Relaxed structures: PtAgCuZn

One point defect at a time was put into PtAgCuZn: Zn vacancy; Ag-on-Zn antisite. The perfect cell has 32 atoms. Its lattice was held, and the atoms relaxed.

PtAgCuZn (Pmm2), relaxed in PBEsol:
{"group": "Pmm2", "cell": {"a": 2.759, "b": 3.803, "c": 5.398}, "sites": [["Ag", "1d", 0.5, 0.5, 0.2379], ["Cu", "1d", 0.5, 0.5, 0.7471], ["Pt", "1a", 0, 0, 0.5228], ["Zn", "1a", 0, 0, 0.9922]]}

A neutral Zn vacancy in PtAgCuZn (Pmm2), 32-atom cell, relaxed in r2SCAN:
{"group": "Fmm2", "cell": {"a": 11.114, "b": 15.339, "c": 10.849}, "sites": [["Ag", "16e", 0.1227, 0.1205, 0.8826], ["Ag", "16e", 0.1258, 0.1253, 0.3815], ["Cu", "16e", 0.1222, 0.1252, 0.128], ["Cu", "16e", 0.1281, 0.1257, 0.6261], ["Pt", "4a", 0, 0, 0.2359], ["Pt", "4a", 0, 0, 0.7268], ["Pt", "8b", 0.25, 0.25, 0.2397], ["Pt", "8c", 0, 0.2482, 0.7397], ["Pt", "8d", 0.2489, 0, 0.2378], ["Zn", "4a", 0, 0, 0.4962], ["Zn", "8b", 0.25, 0.25, 0.0044], ["Zn", "8c", 0, 0.2477, 0.0043], ["Zn", "8d", 0.243, 0, 0.0062]]}

A neutral Zn vacancy in PtAgCuZn (Pmm2), 32-atom cell, relaxed in PBEsol:
{"group": "Fmm2", "cell": {"a": 11.037, "b": 15.214, "c": 10.796}, "sites": [["Ag", "16e", 0.1229, 0.1212, 0.8822], ["Ag", "16e", 0.1257, 0.1247, 0.3811], ["Cu", "16e", 0.1227, 0.1253, 0.1277], ["Cu", "16e", 0.1275, 0.1256, 0.6261], ["Pt", "4a", 0, 0, 0.2348], ["Pt", "4a", 0, 0, 0.73], ["Pt", "8b", 0.25, 0.25, 0.2404], ["Pt", "8c", 0, 0.2485, 0.7403], ["Pt", "8d", 0.2492, 0, 0.2385], ["Zn", "4a", 0, 0, 0.4979], ["Zn", "8b", 0.25, 0.25, 0.0038], ["Zn", "8c", 0, 0.2483, 0.0037], ["Zn", "8d", 0.2421, 0, 0.0057]]}

A neutral Ag-on-Zn antisite in PtAgCuZn (Pmm2), 32-atom cell, relaxed in r2SCAN:
{"group": "Fmm2", "cell": {"a": 11.114, "b": 15.339, "c": 10.849}, "sites": [["Ag", "4a", 0, 0, 0.0039], ["Ag", "16e", 0.1257, 0.1272, 0.3825], ["Ag", "16e", 0.126, 0.127, 0.8787], ["Cu", "16e", 0.1254, 0.1245, 0.1282], ["Cu", "16e", 0.1259, 0.1248, 0.6259], ["Pt", "4a", 0, 0, 0.2517], ["Pt", "4a", 0, 0, 0.7325], ["Pt", "8b", 0.25, 0.25, 0.2363], ["Pt", "8c", 0, 0.2497, 0.2363], ["Pt", "8d", 0.2498, 0, 0.2392], ["Zn", "4a", 0, 0, 0.5008], ["Zn", "8b", 0.25, 0.25, 0.0048], ["Zn", "8c", 0, 0.2483, 0.0043], ["Zn", "8d", 0.2492, 0, 0.004]]}

A neutral Ag-on-Zn antisite in PtAgCuZn (Pmm2), 32-atom cell, relaxed in PBEsol:
{"group": "Fmm2", "cell": {"a": 11.037, "b": 15.214, "c": 10.796}, "sites": [["Ag", "4a", 0, 0, 0.0038], ["Ag", "16e", 0.1256, 0.1269, 0.3821], ["Ag", "16e", 0.126, 0.1271, 0.8785], ["Cu", "16e", 0.1254, 0.1245, 0.128], ["Cu", "16e", 0.1256, 0.1247, 0.626], ["Pt", "4a", 0, 0, 0.2511], ["Pt", "4a", 0, 0, 0.7347], ["Pt", "8b", 0.25, 0.25, 0.237], ["Pt", "8c", 0, 0.2496, 0.237], ["Pt", "8d", 0.2499, 0, 0.2397], ["Zn", "4a", 0, 0, 0.5015], ["Zn", "8b", 0.25, 0.25, 0.0043], ["Zn", "8c", 0, 0.2486, 0.0038], ["Zn", "8d", 0.2488, 0, 0.0034]]}
